Crystal record: Rb4Cd4O2Se3S (P1)

Rb4Cd4O2Se3S was derived from Rb2Cd2OSe2 (C2/m) by replacing 25% of the Se by S in an ordered pattern.

HSE06: hybrid DFT (VASP), gave the structure
r2SCAN: meta-GGA DFT (VASP), relaxed for itself
MACE-MPA-0: machine-learned potential, relaxed for itself

Computing times, on virtual CPUs of a shared AMD EPYC server
Method | k-points | One run
HSE06 (VASP) | 2×2×2 | 9.6 min on 16 CPUs
r2SCAN (VASP) | 5×4×4 | 3.6 min on 16 CPUs
MACE-MPA-0 | n/a | under 1 s on 1 CPU
One run is the wall time to compute the 14-atom cell from scratch, at fixed geometry with those k-points, plus any analysis of its bands, orbitals and charges, which differs between methods. Semilocal runs correct the energies, forces and stresses of HSE06 (VASP) for a coarse k-mesh, and a single run's time leaves them out.

The formation energy's elemental references include the S8 molecule. The HSE06 k-mesh is coarse, which can put its gap about 0.1 eV off.

The crystal is triclinic (P1). Its primitive cell in extended XYZ format, in Å:
14
Lattice="6.6212 -2.1409 0.0065 2.5034 2.1382 6.7508 0.0007 -8.5613 0.0025" pbc="T T T"
O 9.12 -0.015 6.751
O 2.505 -2.129 6.724
S 6.13 -2.144 5.062
Se 6.125 -6.426 4.951
Se 3.003 -6.42 1.797
Se 3.016 -2.142 1.804
Rb 3.04 -0.009 4.744
Rb 3.061 -4.275 4.758
Rb 6.059 -8.576 2.002
Rb 6.078 -4.263 2.033
Cd 2.061 -8.567 0.497
Cd 2.063 -4.276 0.485
Cd 7.06 -0.041 6.224
Cd 7.059 -4.246 6.237

Property | HSE06 | r2SCAN | MACE-MPA-0
Band gap (eV) | 2.45 | 1.90 | n/a
Formation energy (eV/atom) | −1.075 | −1.183 | −1.047
Volume per atom (Å³) | 27.33 | 26.90 | 27.83
Bulk modulus (GPa) | n/a | n/a | 22
Harmonic-mean electron mass (m_e) | n/a | 0.239 | n/a

In HSE06 the gap is direct in this ordered cell; the valence edge is mainly Se p and O p.

At 0 K, MACE-MPA-0 finds no imaginary vibration in a supercell of 28 atoms.